Crystal record: B3NPAs (P3m1)

B3NPAs was derived from Ga3NPAs (P3m1; itself made from GaAs by substitution) by replacing Ga by B.

The geometry is from LDA (VASP, 520 eV cutoff) under symmetry constraints. Single-point runs followed with the hybrid HSE03 (VASP). Values from the machine-learned potential PET-OMat-S follow a separate relaxation.

Computing times, on virtual CPUs of a shared server
Method | k-points | One run
LDA (VASP) | 10×10×3 | not given
r2SCAN (GPAW) | 10×10×3 | 2.8 min on 2 CPUs
HSE03 (VASP) | 5×5×2 | not given
PET-OMat-S | n/a | under 1 s on 1 CPU
One run is the wall time to compute the 6-atom cell from scratch, at fixed geometry with those k-points, plus any analysis of its bands, orbitals and charges, which differs between methods.

A machine-learned potential finds that this structure, once disturbed, distorts and gains at least 168 meV per atom. The formation energy's elemental references include orthorhombic P.

The crystal is trigonal (P3m1). Its primitive cell in JSON:
{"lattice_angstrom": [[1.5332, -2.6556, 0.0], [-3.0664, 0.0, 0.0], [0.0, 0.0, -7.5214]], "species": ["N", "P", "B", "B", "B", "As"], "fractional": [[0.3333, 0.6667, 0.9037], [0.6667, 0.3333, 0.5991], [0.0, 0.0, 0.968], [0.6667, 0.3333, 0.3445], [0.3333, 0.6667, 0.6953], [0.0, 0.0, 0.2394]]}

At 0 K, PET-OMat-S finds it unstable, with imaginary vibration in a supercell of 24 atoms (down to 217i cm⁻¹).

Property | Method and value
Band gap (eV) | LDA gives 0.36, HSE03 gives 0.97
Formation energy (eV/atom) | LDA gives −0.136, PET-OMat-S gives −0.033
Volume per atom (Å³) | LDA gives 10.21, PET-OMat-S gives 10.60
Bulk modulus (GPa) | PET-OMat-S gives 165
Harmonic-mean hole mass (m_e) | LDA gives 0.29

In LDA the gap is nearly direct; the valence edge is mainly B p and As p.